Trigonal CdSbSe3 from first principles

CdSbSe3 was built from CdPSe3 (R-3) by replacing P by Sb.

Structure relaxed by r2SCAN+D3(BJ) in our DFT code. Relaxed separately: the hybrid HSE06+D3(BJ) (our DFT code), rVV10 (our DFT code) and the machine-learned potential MACE-MPA-0+D3(BJ).

Computing times, on virtual CPUs of a shared AMD EPYC server
Method | k-points | One run
r2SCAN+D3(BJ) (our DFT code) | 5×5×5 | 73 s on 1 CPU
r2SCAN+D3(BJ) (VASP) | 5×5×5 | not given
rVV10 (our DFT code) | 5×5×5 | 50 s on 1 CPU
r2SCAN+D4 (VASP) | 5×5×5 | not given
mBEEF (VASP) | 5×5×5 | not given
DD-r2SCANH (VASP) | 3×3×3 | not given
HSE06+D3(BJ) (our DFT code) | 5×5×5 | 55 s on 8 CPUs
MACE-MPA-0+D3(BJ) | n/a | under 1 s on 1 CPU
One run is the wall time to compute the 10-atom cell from scratch, at fixed geometry with those k-points, plus any analysis of its bands, orbitals and charges, which differs between methods. One run of DD-r2SCANH (VASP) leaves out the run for its permittivity.

Spin-orbit coupling is left out of the properties listed below, though the crystal holds Sb. HSE06+D3(BJ) (our DFT code): In tests on layered crystals, this functional made a layer's own lattice about 1% too small, and put the layers about 3% too close.

data_CdSbSe3
_symmetry_space_group_name_H-M 'R-3'
_symmetry_Int_Tables_number 148
_cell_length_a 6.777
_cell_length_b 6.777
_cell_length_c 20.824
_cell_angle_alpha 90
_cell_angle_beta 90
_cell_angle_gamma 120
loop_
_atom_site_label
_atom_site_fract_x
_atom_site_fract_y
_atom_site_fract_z
Sb1 0 0 0.4333
Se1 0.3323 0.0262 0.256
Cd1 0 0 0.1664

Cd has 6 Se at 2.86 Å.

Property | r2SCAN+D3(BJ) | HSE06+D3(BJ) | rVV10 | MACE-MPA-0+D3(BJ)
Band gap (eV) | 0.83 | 1.23 | 0.10 | n/a
Formation energy (eV/atom) | −0.297 | −0.268 | −0.176 | −0.220
Volume per atom (Å³) | 27.61 | 26.07 | 28.63 | 27.54
Bulk modulus (GPa) | n/a | n/a | 29 | 29
Harmonic-mean electron mass (m_e) | 0.152 | 0.153 | n/a | n/a
Harmonic-mean hole mass (m_e) | 0.69 | 0.56 | n/a | n/a
Shear modulus (GPa) | n/a | n/a | 12 | 11
Highest TO phonon at Γ (cm⁻¹) | 256 | 271 | 228 | 237

In r2SCAN+D3(BJ) the gap is indirect; the valence edge is mainly Se p.

At 0 K, r2SCAN+D3(BJ) finds no imaginary vibration at the zone centre.